Y3AuIn3Si2 (P-62m)

This crystal was derived from Y3RhIn3Si2 (P-62m) by replacing Rh by Au.

We optimised the atoms and lattice with plane-wave r2SCAN in our DFT code, keeping the symmetry. For comparison we relaxed it with PBEsol (our DFT code).

Computing times, on virtual CPUs of a shared AMD EPYC server
Method | k-points | One run
r2SCAN (our DFT code) | 6×6×8 | 52 s on 1 CPU
PBEsol (our DFT code) | 6×6×8 | 42 s on 1 CPU
MS-PBEl (VASP) | 6×6×8 | not given
SCAN (VASP) | 6×6×8 | not given
HSE06 (our DFT code) | 6×6×8 | 76 s on 8 CPUs
HISS (our DFT code) | 6×6×8 | 63 s on 8 CPUs
One run is the wall time to compute the 9-atom cell from scratch, at fixed geometry with those k-points, plus any analysis of its bands, orbitals and charges, which differs between methods.

The resistivity is only the part that phonons cause in a perfect, ordered crystal, by the Boltzmann equation with harmonic phonons and no thermal expansion. In tests, half of 74 compounds measured 1.1 to 2 times r2SCAN's value, or 1.2 to 2.1 times PBEsol's, in part from their defects. A quarter measured more, carbides often several times as much, and a few about a third less than was computed. Spin-orbit coupling is left out, and can matter with Au: in tests with Ta, W, Re, Ir and Pt, leaving it out put the resistivity 4 to 36% low. The mean over directions is the inverse of the mean conductivity, and is near a polycrystal's value.

The crystal is hexagonal (P-62m). Its primitive cell in extended XYZ format, in Å:
9
Lattice="7.3181 0 0 -3.6591 6.3377 0 0 0 4.3278" pbc="T T T"
Si 3.659 2.113 2.164
Si 0 4.225 2.164
Y -2.158 3.737 0
Y 4.315 0 0
Y 1.501 2.601 0
Au 0 0 0
In -0.928 1.607 2.164
In 1.856 0 2.164
In 2.731 4.73 2.164

Property | r2SCAN | PBEsol
Formation energy (eV/atom) | −0.664 | −0.643
Volume per atom (Å³) | 22.30 | 21.64
Resistivity from phonons at 300 K (mean over directions), in μΩ cm | 74.8 | 64.4
Bulk modulus (GPa) | n/a | 84

It has no band gap in r2SCAN. It has none in HSE06 or HISS either.

At 0 K, r2SCAN finds no imaginary vibration in a supercell of 108 atoms.